Computed properties of CdAg5In2 (I4/mmm)

This crystal was modelled from Ag3In (Pm-3m) by replacing 16.7% of the Ag by Cd in an ordered pattern.

r2SCAN: meta-GGA DFT (our DFT code), gave the structure
PBEsol: plane-wave DFT (VASP), relaxed for itself
SevenNet-0: machine-learned potential, relaxed for itself

Computing times, on virtual CPUs of a shared Intel Xeon (Granite Rapids) server
Method | k-points | One run
r2SCAN (our DFT code) | 9×9×9 | 2.3 min on 2 CPUs
r2SCAN (VASP) | 9×9×9 | not given
PBEsol (VASP) | 9×9×9 | not given
SevenNet-0 | n/a | under 1 s on 1 CPU
One run is the wall time to compute the 8-atom cell from scratch, at fixed geometry with those k-points, plus any analysis of its bands, orbitals and charges, which differs between methods.

A machine-learned potential finds that this structure, once disturbed, distorts and gains at least 11 meV per atom. The density of states is a broadened average over interpolated bands, and can be 20% or more from the value at the Fermi level itself.

The crystal is tetragonal (I4/mmm). Its primitive cell in POSCAR format:
CdAg5In2
1.0
4.0464 0 4.3159
0 4.3159 4.3159
0 -4.3159 4.3159
Cd Ag In
1 5 2
Direct
0 0.5 0
0 0 0.5
0.5 0 0.5
0.5 0.5 0
0.5 0 0
0.5 0.5 0.5
0 0 0
0 0.5 0.5

Property | r2SCAN | PBEsol | SevenNet-0
Formation energy (eV/atom) | −0.033 | −0.047 | −0.047
Volume per atom (Å³) | 18.84 | 18.22 | 19.49
Bulk modulus (GPa) | n/a | n/a | 75
Density of states within 0.4 eV of E_F (states/eV per atom) | 0.28 | 0.29 | n/a

It has no band gap in r2SCAN.

At 0 K, SevenNet-0 finds no imaginary vibration in a supercell of 64 atoms.